Relaxed structures: Sn3Te

In Sn3Te, one Sn atom in 24 (next to 4 Sn and 2 Te) was replaced by Sb or Pb. All runs used one cell of 32 atoms, in which the atoms and the lattice relaxed.

Sb substituting for Sn (next to 4 Sn and 2 Te) in Sn3Te (P4/mmm), 1 in 24, relaxed in r2SCAN:
{"group": "I4/mmm", "cell": {"a": 12.428, "c": 12.449}, "sites": [["Sb", "2a", 0, 0, 0], ["Sn", "2b", 0, 0, 0.5], ["Sn", "4c", 0, 0.5, 0], ["Sn", "8h", 0.2495, 0.2495, 0], ["Sn", "8i", 0, 0.2505, 0], ["Sn", "8j", 0, 0.2494, 0.5], ["Sn", "16n", 0, 0.2503, 0.2503], ["Te", "4d", 0, 0.5, 0.25], ["Te", "4e", 0, 0, 0.2483], ["Te", "8f", 0.25, 0.25, 0.25]]}

Sb substituting for Sn (next to 4 Sn and 2 Te) in Sn3Te (P4/mmm), 1 in 24, relaxed in PBEsol:
{"group": "I4/mmm", "cell": {"a": 12.305, "c": 12.317}, "sites": [["Sb", "2a", 0, 0, 0], ["Sn", "2b", 0, 0, 0.5], ["Sn", "4c", 0, 0.5, 0], ["Sn", "8h", 0.2496, 0.2496, 0], ["Sn", "8i", 0, 0.2502, 0], ["Sn", "8j", 0, 0.2498, 0.5], ["Sn", "16n", 0, 0.2503, 0.2502], ["Te", "4d", 0, 0.5, 0.25], ["Te", "4e", 0, 0, 0.2489], ["Te", "8f", 0.25, 0.25, 0.25]]}

Sb substituting for Sn (next to 4 Sn and 2 Te) in Sn3Te (P4/mmm), 1 in 24, relaxed in HSE06:
{"group": "I4/mmm", "cell": {"a": 12.393, "c": 12.411}, "sites": [["Sb", "2a", 0, 0, 0], ["Sn", "2b", 0, 0, 0.5], ["Sn", "4c", 0, 0.5, 0], ["Sn", "8h", 0.2495, 0.2495, 0], ["Sn", "8i", 0, 0.2502, 0], ["Sn", "8j", 0, 0.2494, 0.5], ["Sn", "16n", 0, 0.2502, 0.2503], ["Te", "4d", 0, 0.5, 0.25], ["Te", "4e", 0, 0, 0.2474], ["Te", "8f", 0.25, 0.25, 0.25]]}

Pb substituting for Sn (next to 4 Sn and 2 Te) in Sn3Te (P4/mmm), 1 in 24, relaxed in r2SCAN:
32
Lattice="8.8014 -0.0001 -6.2423 0.0001 -8.7863 -6.2423 -8.8014 0.0001 -6.2423" pbc="T T T"
Sn 4.389 -8.782 -15.593
Te 2.184 -6.588 -15.546
Sn -0.011 -8.783 -12.474
Sn 4.39 -8.783 -12.474
Sn -2.213 -6.587 -12.474
Sn 2.189 -6.583 -12.474
Sn 6.587 -6.583 -12.474
Sn -0.014 -4.386 -12.474
Sn 4.389 -4.383 -12.474
Sn 2.185 -2.188 -12.474
Sn 4.389 -8.782 -9.355
Te -2.215 -6.586 -9.353
Te 2.184 -6.588 -9.402
Te 6.587 -6.586 -9.353
Sn -4.411 -4.389 -9.351
Sn -0.016 -4.385 -9.355
Sn 4.39 -4.389 -9.354
Sn 8.786 -4.385 -9.351
Te -2.216 -2.194 -9.353
Te 2.186 -2.193 -9.353
Te 6.585 -2.194 -9.353
Sn -0.015 0 -9.351
Pb 2.191 -6.58 -6.232
Sn -0.064 -4.338 -6.232
Sn 4.44 -4.339 -6.232
Sn -2.211 -2.188 -6.232
Sn 2.187 -2.195 -6.232
Sn 6.589 -2.191 -6.232
Sn -4.365 -0.044 -6.232
Sn 8.736 -0.042 -6.232
Te 2.186 -2.193 -3.11
Sn -0.015 0 -3.113

Pb substituting for Sn (next to 4 Sn and 2 Te) in Sn3Te (P4/mmm), 1 in 24, relaxed in PBEsol:
32
Lattice="8.7127 -0.0002 -6.1716 0.0002 -8.7063 -6.1716 -8.7127 0.0002 -6.1716" pbc="T T T"
Sn -0.015 -8.705 -15.417
Sn 4.344 -8.703 -15.417
Te 2.163 -6.526 -15.372
Sn -0.013 -8.703 -12.332
Sn 4.346 -8.701 -12.332
Sn -2.19 -6.524 -12.332
Sn 2.165 -6.524 -12.332
Sn 6.525 -6.524 -12.332
Sn -0.013 -4.345 -12.332
Sn 4.344 -4.347 -12.332
Sn 2.166 -2.167 -12.332
Te 2.163 -6.526 -9.293
Sn -0.015 -8.705 -9.248
Sn 4.344 -8.703 -9.248
Te -2.192 -6.526 -9.247
Te 6.52 -6.526 -9.247
Sn -4.368 -4.349 -9.246
Sn -0.015 -4.346 -9.248
Sn 4.345 -4.349 -9.248
Sn 8.698 -4.346 -9.245
Te -2.193 -2.173 -9.247
Te 2.164 -2.173 -9.247
Te 6.52 -2.173 -9.247
Pb 2.165 -6.523 -6.161
Sn -0.059 -4.301 -6.161
Sn 4.389 -4.304 -6.161
Sn -2.192 -2.171 -6.161
Sn 2.167 -2.174 -6.161
Sn 6.521 -2.172 -6.161
Sn -4.323 -0.037 -6.161
Sn 8.652 -0.04 -6.161
Te 2.164 -2.173 -3.075

Pb substituting for Sn (next to 4 Sn and 2 Te) in Sn3Te (P4/mmm), 1 in 24, relaxed in HSE06:
32
Lattice="8.77 0.0001 -6.2217 -0.0001 -8.7695 -6.2217 -8.77 -0.0001 -6.2217" pbc="T T T"
Sn -0.014 -8.765 -15.542
Sn 4.375 -8.766 -15.541
Te 2.179 -6.572 -15.495
Sn -0.017 -8.767 -12.433
Sn 4.372 -8.767 -12.433
Sn -2.208 -6.572 -12.433
Sn 2.178 -6.572 -12.433
Sn 6.565 -6.573 -12.433
Sn -0.016 -4.378 -12.433
Sn 4.373 -4.378 -12.433
Sn 2.179 -2.188 -12.433
Te 2.179 -6.572 -9.37
Sn -0.014 -8.765 -9.324
Sn 4.375 -8.766 -9.324
Te -2.206 -6.572 -9.322
Te 6.564 -6.572 -9.322
Sn -4.396 -4.377 -9.32
Sn -0.014 -4.378 -9.324
Sn 4.374 -4.377 -9.324
Sn 8.756 -4.378 -9.32
Te -2.206 -2.188 -9.322
Te 2.179 -2.188 -9.322
Te 6.564 -2.187 -9.322
Pb 2.178 -6.573 -6.211
Sn -0.065 -4.329 -6.211
Sn 4.422 -4.328 -6.211
Sn -2.206 -2.188 -6.211
Sn 2.178 -2.189 -6.211
Sn 6.564 -2.187 -6.211
Sn -4.348 -0.047 -6.211
Sn 8.706 -0.047 -6.211
Te 2.179 -2.188 -3.1
